Relaxed structures: HfZrN2

Biaxial strain was applied to HfZrN2 in the (001) plane. Positive strain is tensile. The atoms and the rest of the lattice relaxed, so that the only stress is the imposed one.

HfZrN2 (P4/mmm), relaxed in PW91 (Quantum ESPRESSO):
{"group": "P4/mmm", "cell": {"a": 3.231, "c": 4.566}, "sites": [["Hf", "1c", 0.5, 0.5, 0], ["N", "1a", 0, 0, 0], ["N", "1d", 0.5, 0.5, 0.5], ["Zr", "1b", 0, 0, 0.5]]}

HfZrN2 (P4/mmm), relaxed in PBE (SIESTA):
{"group": "P4/mmm", "cell": {"a": 3.239, "c": 4.579}, "sites": [["Hf", "1c", 0.5, 0.5, 0], ["N", "1a", 0, 0, 0], ["N", "1d", 0.5, 0.5, 0.5], ["Zr", "1b", 0, 0, 0.5]]}

HfZrN2 (P4/mmm), -0.8% biaxial strain in the (001) plane, relaxed in PBEsol (VASP):
{"group": "P4/mmm", "cell": {"a": 3.173, "c": 4.535}, "sites": [["Hf", "1c", 0.5, 0.5, 0], ["N", "1a", 0, 0, 0], ["N", "1d", 0.5, 0.5, 0.5], ["Zr", "1b", 0, 0, 0.5]]}

HfZrN2 (P4/mmm), -0.8% biaxial strain in the (001) plane, relaxed in PW91 (Quantum ESPRESSO):
{"group": "P4/mmm", "cell": {"a": 3.205, "c": 4.583}, "sites": [["Hf", "1c", 0.5, 0.5, 0], ["N", "1a", 0, 0, 0], ["N", "1d", 0.5, 0.5, 0.5], ["Zr", "1b", 0, 0, 0.5]]}

HfZrN2 (P4/mmm), -0.8% biaxial strain in the (001) plane, relaxed in r2SCAN (VASP):
{"group": "P4/mmm", "cell": {"a": 3.192, "c": 4.564}, "sites": [["Hf", "1c", 0.5, 0.5, 0], ["N", "1a", 0, 0, 0], ["N", "1d", 0.5, 0.5, 0.5], ["Zr", "1b", 0, 0, 0.5]]}

HfZrN2 (P4/mmm), -0.8% biaxial strain in the (001) plane, relaxed in PBE (SIESTA):
{"group": "P4/mmm", "cell": {"a": 3.213, "c": 4.595}, "sites": [["Hf", "1c", 0.5, 0.5, 0], ["N", "1a", 0, 0, 0], ["N", "1d", 0.5, 0.5, 0.5], ["Zr", "1b", 0, 0, 0.5]]}

HfZrN2 (P4/mmm), +0.8% biaxial strain in the (001) plane, relaxed in PBEsol (VASP):
{"group": "P4/mmm", "cell": {"a": 3.225, "c": 4.504}, "sites": [["Hf", "1c", 0.5, 0.5, 0], ["N", "1a", 0, 0, 0], ["N", "1d", 0.5, 0.5, 0.5], ["Zr", "1b", 0, 0, 0.5]]}

HfZrN2 (P4/mmm), +0.8% biaxial strain in the (001) plane, relaxed in PW91 (Quantum ESPRESSO):
{"group": "P4/mmm", "cell": {"a": 3.257, "c": 4.549}, "sites": [["Hf", "1c", 0.5, 0.5, 0], ["N", "1a", 0, 0, 0], ["N", "1d", 0.5, 0.5, 0.5], ["Zr", "1b", 0, 0, 0.5]]}

HfZrN2 (P4/mmm), +0.8% biaxial strain in the (001) plane, relaxed in r2SCAN (VASP):
{"group": "P4/mmm", "cell": {"a": 3.244, "c": 4.531}, "sites": [["Hf", "1c", 0.5, 0.5, 0], ["N", "1a", 0, 0, 0], ["N", "1d", 0.5, 0.5, 0.5], ["Zr", "1b", 0, 0, 0.5]]}

HfZrN2 (P4/mmm), +0.8% biaxial strain in the (001) plane, relaxed in PBE (SIESTA):
{"group": "P4/mmm", "cell": {"a": 3.265, "c": 4.562}, "sites": [["Hf", "1c", 0.5, 0.5, 0], ["N", "1a", 0, 0, 0], ["N", "1d", 0.5, 0.5, 0.5], ["Zr", "1b", 0, 0, 0.5]]}

HfZrN2 (P4/mmm), +1.6% biaxial strain in the (001) plane, relaxed in PBEsol (VASP):
{"group": "P4/mmm", "cell": {"a": 3.25, "c": 4.489}, "sites": [["Hf", "1c", 0.5, 0.5, 0], ["N", "1a", 0, 0, 0], ["N", "1d", 0.5, 0.5, 0.5], ["Zr", "1b", 0, 0, 0.5]]}

HfZrN2 (P4/mmm), +1.6% biaxial strain in the (001) plane, relaxed in PW91 (Quantum ESPRESSO):
{"group": "P4/mmm", "cell": {"a": 3.283, "c": 4.532}, "sites": [["Hf", "1c", 0.5, 0.5, 0], ["N", "1a", 0, 0, 0], ["N", "1d", 0.5, 0.5, 0.5], ["Zr", "1b", 0, 0, 0.5]]}

HfZrN2 (P4/mmm), +1.6% biaxial strain in the (001) plane, relaxed in r2SCAN (VASP):
{"group": "P4/mmm", "cell": {"a": 3.269, "c": 4.514}, "sites": [["Hf", "1c", 0.5, 0.5, 0], ["N", "1a", 0, 0, 0], ["N", "1d", 0.5, 0.5, 0.5], ["Zr", "1b", 0, 0, 0.5]]}

HfZrN2 (P4/mmm), +1.6% biaxial strain in the (001) plane, relaxed in PBE (SIESTA):
{"group": "P4/mmm", "cell": {"a": 3.291, "c": 4.545}, "sites": [["Hf", "1c", 0.5, 0.5, 0], ["N", "1a", 0, 0, 0], ["N", "1d", 0.5, 0.5, 0.5], ["Zr", "1b", 0, 0, 0.5]]}

HfZrN2 (P4/mmm), +1.6% biaxial strain in the (001) plane, other dimensions held, relaxed in PBEsol (VASP):
{"group": "P4/mmm", "cell": {"a": 3.25, "c": 4.52}, "sites": [["Hf", "1c", 0.5, 0.5, 0], ["N", "1a", 0, 0, 0], ["N", "1d", 0.5, 0.5, 0.5], ["Zr", "1b", 0, 0, 0.5]]}

HfZrN2 (P4/mmm), +1.6% biaxial strain in the (001) plane, other dimensions held, relaxed in PW91 (Quantum ESPRESSO):
{"group": "P4/mmm", "cell": {"a": 3.283, "c": 4.566}, "sites": [["Hf", "1c", 0.5, 0.5, 0], ["N", "1a", 0, 0, 0], ["N", "1d", 0.5, 0.5, 0.5], ["Zr", "1b", 0, 0, 0.5]]}

HfZrN2 (P4/mmm), +1.6% biaxial strain in the (001) plane, other dimensions held, relaxed in r2SCAN (VASP):
{"group": "P4/mmm", "cell": {"a": 3.269, "c": 4.548}, "sites": [["Hf", "1c", 0.5, 0.5, 0], ["N", "1a", 0, 0, 0], ["N", "1d", 0.5, 0.5, 0.5], ["Zr", "1b", 0, 0, 0.5]]}

HfZrN2 (P4/mmm), +1.6% biaxial strain in the (001) plane, other dimensions held, relaxed in PBE (SIESTA):
{"group": "P4/mmm", "cell": {"a": 3.291, "c": 4.579}, "sites": [["Hf", "1c", 0.5, 0.5, 0], ["N", "1a", 0, 0, 0], ["N", "1d", 0.5, 0.5, 0.5], ["Zr", "1b", 0, 0, 0.5]]}
